Relaxed structures: Ta6Cd3Ag

In Ta6Cd3Ag, a fraction x of the Ta atoms was replaced by Nb. Every composition used one cell of 10 atoms with 6 of these sites, and the atoms and the lattice relaxed.

Ta6Cd3Ag (Amm2), relaxed in optPBE-vdW (VASP):
{"group": "Amm2", "cell": {"a": 4.798, "b": 4.798, "c": 16.779}, "sites": [["Ag", "2a", 0, 0, 0.1966], ["Cd", "2a", 0, 0, 0.8], ["Cd", "2b", 0.5, 0, 0.3], ["Cd", "2b", 0.5, 0, 0.6991], ["Ta", "2a", 0, 0, 0.0004], ["Ta", "2a", 0, 0, 0.414], ["Ta", "2a", 0, 0, 0.5876], ["Ta", "2b", 0.5, 0, 0.0876], ["Ta", "2b", 0.5, 0, 0.5008], ["Ta", "2b", 0.5, 0, 0.914]]}

Ta6Cd3Ag (Amm2), relaxed in WC (SIESTA):
{"group": "Amm2", "cell": {"a": 4.743, "b": 4.744, "c": 16.293}, "sites": [["Ag", "2a", 0, 0, 0.1984], ["Cd", "2a", 0, 0, 0.7988], ["Cd", "2b", 0.5, 0, 0.2989], ["Cd", "2b", 0.5, 0, 0.7003], ["Ta", "2a", 0, 0, 0.0002], ["Ta", "2a", 0, 0, 0.4119], ["Ta", "2a", 0, 0, 0.5894], ["Ta", "2b", 0.5, 0, 0.0893], ["Ta", "2b", 0.5, 0, 0.5006], ["Ta", "2b", 0.5, 0, 0.9121]]}

Ta5NbCd3Ag (Amm2), relaxed in PBEsol (our DFT code):
{"group": "Amm2", "cell": {"a": 4.742, "b": 4.744, "c": 16.227}, "sites": [["Ag", "2a", 0, 0, 0.198], ["Cd", "2a", 0, 0, 0.7991], ["Cd", "2b", 0.5, 0, 0.2987], ["Cd", "2b", 0.5, 0, 0.7004], ["Nb", "2a", 0, 0, 0.0003], ["Ta", "2a", 0, 0, 0.4121], ["Ta", "2a", 0, 0, 0.5893], ["Ta", "2b", 0.5, 0, 0.0892], ["Ta", "2b", 0.5, 0, 0.5007], ["Ta", "2b", 0.5, 0, 0.9123]]}

Ta3Nb3Cd3Ag (Amm2), relaxed in PBEsol (our DFT code):
{"group": "Amm2", "cell": {"a": 4.743, "b": 4.742, "c": 16.24}, "sites": [["Ag", "2a", 0, 0, 0.8013], ["Cd", "2a", 0, 0, 0.201], ["Cd", "2b", 0.5, 0, 0.2999], ["Cd", "2b", 0.5, 0, 0.7011], ["Nb", "2a", 0, 0, 0.4102], ["Nb", "2a", 0, 0, 0.5885], ["Nb", "2b", 0.5, 0, 0.9103], ["Ta", "2a", 0, 0, 0.9999], ["Ta", "2b", 0.5, 0, 0.0882], ["Ta", "2b", 0.5, 0, 0.4996]]}

Ta3Nb3Cd3Ag (Amm2), relaxed in optPBE-vdW (VASP):
{"group": "Amm2", "cell": {"a": 4.804, "b": 4.802, "c": 16.734}, "sites": [["Ag", "2a", 0, 0, 0.8032], ["Cd", "2a", 0, 0, 0.1995], ["Cd", "2b", 0.5, 0, 0.3013], ["Cd", "2b", 0.5, 0, 0.6997], ["Nb", "2a", 0, 0, 0.4121], ["Nb", "2a", 0, 0, 0.5864], ["Nb", "2b", 0.5, 0, 0.9122], ["Ta", "2a", 0, 0, 0.9998], ["Ta", "2b", 0.5, 0, 0.0862], ["Ta", "2b", 0.5, 0, 0.4995]]}

Ta3Nb3Cd3Ag (Amm2), relaxed in r2SCAN+SOC (our DFT code):
{"group": "Amm2", "cell": {"a": 4.776, "b": 4.774, "c": 16.423}, "sites": [["Ag", "2a", 0, 0, 0.8012], ["Cd", "2a", 0, 0, 0.2008], ["Cd", "2b", 0.5, 0, 0.2996], ["Cd", "2b", 0.5, 0, 0.7008], ["Nb", "2a", 0, 0, 0.4107], ["Nb", "2a", 0, 0, 0.5881], ["Nb", "2b", 0.5, 0, 0.911], ["Ta", "2a", 0, 0, 0.0001], ["Ta", "2b", 0.5, 0, 0.0878], ["Ta", "2b", 0.5, 0, 0.4997]]}

Ta3Nb3Cd3Ag (Amm2), relaxed in HSE06 (our DFT code):
{"group": "Amm2", "cell": {"a": 4.777, "b": 4.776, "c": 16.516}, "sites": [["Ag", "2a", 0, 0, 0.8019], ["Cd", "2a", 0, 0, 0.2001], ["Cd", "2b", 0.5, 0, 0.3005], ["Cd", "2b", 0.5, 0, 0.7002], ["Nb", "2a", 0, 0, 0.4124], ["Nb", "2a", 0, 0, 0.5863], ["Nb", "2b", 0.5, 0, 0.9125], ["Ta", "2a", 0, 0, 0], ["Ta", "2b", 0.5, 0, 0.0864], ["Ta", "2b", 0.5, 0, 0.4996]]}

Ta3Nb3Cd3Ag (Amm2), relaxed in WC (SIESTA):
{"group": "Amm2", "cell": {"a": 4.748, "b": 4.747, "c": 16.292}, "sites": [["Ag", "2a", 0, 0, 0.8014], ["Cd", "2a", 0, 0, 0.2008], ["Cd", "2b", 0.5, 0, 0.2999], ["Cd", "2b", 0.5, 0, 0.701], ["Nb", "2a", 0, 0, 0.4102], ["Nb", "2a", 0, 0, 0.5885], ["Nb", "2b", 0.5, 0, 0.9104], ["Ta", "2a", 0, 0, 0], ["Ta", "2b", 0.5, 0, 0.088], ["Ta", "2b", 0.5, 0, 0.4997]]}

TaNb5Cd3Ag (Amm2), relaxed in PBEsol (our DFT code):
{"group": "Amm2", "cell": {"a": 4.747, "b": 4.745, "c": 16.197}, "sites": [["Ag", "2a", 0, 0, 0.1985], ["Cd", "2a", 0, 0, 0.7992], ["Cd", "2b", 0.5, 0, 0.2994], ["Cd", "2b", 0.5, 0, 0.6995], ["Nb", "2a", 0, 0, 0.412], ["Nb", "2a", 0, 0, 0.5893], ["Nb", "2b", 0.5, 0, 0.0896], ["Nb", "2b", 0.5, 0, 0.5006], ["Nb", "2b", 0.5, 0, 0.9117], ["Ta", "2a", 0, 0, 0.0003]]}

Nb6Cd3Ag (Amm2), relaxed in PBEsol (our DFT code):
{"group": "Amm2", "cell": {"a": 4.749, "b": 4.747, "c": 16.172}, "sites": [["Ag", "2a", 0, 0, 0.1981], ["Cd", "2a", 0, 0, 0.7997], ["Cd", "2b", 0.5, 0, 0.2995], ["Cd", "2b", 0.5, 0, 0.6994], ["Nb", "2a", 0, 0, 0.0003], ["Nb", "2a", 0, 0, 0.4124], ["Nb", "2a", 0, 0, 0.5888], ["Nb", "2b", 0.5, 0, 0.0893], ["Nb", "2b", 0.5, 0, 0.5006], ["Nb", "2b", 0.5, 0, 0.912]]}

Nb6Cd3Ag (Amm2), relaxed in HSE06 (our DFT code):
{"group": "Amm2", "cell": {"a": 4.773, "b": 4.773, "c": 16.525}, "sites": [["Ag", "2a", 0, 0, 0.8028], ["Cd", "2a", 0, 0, 0.1991], ["Cd", "2b", 0.5, 0, 0.3014], ["Cd", "2b", 0.5, 0, 0.6995], ["Nb", "2a", 0, 0, 0.4138], ["Nb", "2a", 0, 0, 0.5851], ["Nb", "2a", 0, 0, 0.9997], ["Nb", "2b", 0.5, 0, 0.0857], ["Nb", "2b", 0.5, 0, 0.4995], ["Nb", "2b", 0.5, 0, 0.9134]]}
